Relaxed structures: V2CrMo

In V2CrMo, every V atom was replaced by Ti, Nb, Ta or W. Each began in the structure of V2CrMo, and the atoms and the lattice relaxed within its symmetry.

Ti2CrMo (P4/mmm), spin-polarized, relaxed in PBEsol:
{"group": "P4/mmm", "cell": {"a": 4.368, "c": 3.068}, "sites": [["Cr", "1a", 0, 0, 0], ["Mo", "1c", 0.5, 0.5, 0], ["Ti", "2e", 0, 0.5, 0.5]]}

Nb2CrMo (P4/mmm), relaxed in PBEsol:
{"group": "P4/mmm", "cell": {"a": 4.427, "c": 3.143}, "sites": [["Cr", "1a", 0, 0, 0], ["Mo", "1c", 0.5, 0.5, 0], ["Nb", "2e", 0, 0.5, 0.5]]}

Ta2CrMo (P4/mmm), relaxed in PBEsol:
{"group": "P4/mmm", "cell": {"a": 4.428, "c": 3.142}, "sites": [["Cr", "1a", 0, 0, 0], ["Mo", "1c", 0.5, 0.5, 0], ["Ta", "2e", 0, 0.5, 0.5]]}

W2CrMo (P4/mmm), relaxed in PBEsol:
{"group": "P4/mmm", "cell": {"a": 4.343, "c": 3.082}, "sites": [["Cr", "1a", 0, 0, 0], ["Mo", "1c", 0.5, 0.5, 0], ["W", "2e", 0, 0.5, 0.5]]}

Ti2CrMo (P4/mmm), held on the lattice of V2CrMo, spin-polarized, relaxed in r2SCAN:
{"group": "P4/mmm", "cell": {"a": 4.213, "c": 2.992}, "sites": [["Cr", "1a", 0, 0, 0], ["Mo", "1c", 0.5, 0.5, 0], ["Ti", "2e", 0, 0.5, 0.5]]}

Ti2CrMo (P4/mmm), held on the lattice of V2CrMo, spin-polarized, relaxed in PBEsol:
{"group": "P4/mmm", "cell": {"a": 4.185, "c": 2.973}, "sites": [["Cr", "1a", 0, 0, 0], ["Mo", "1c", 0.5, 0.5, 0], ["Ti", "2e", 0, 0.5, 0.5]]}
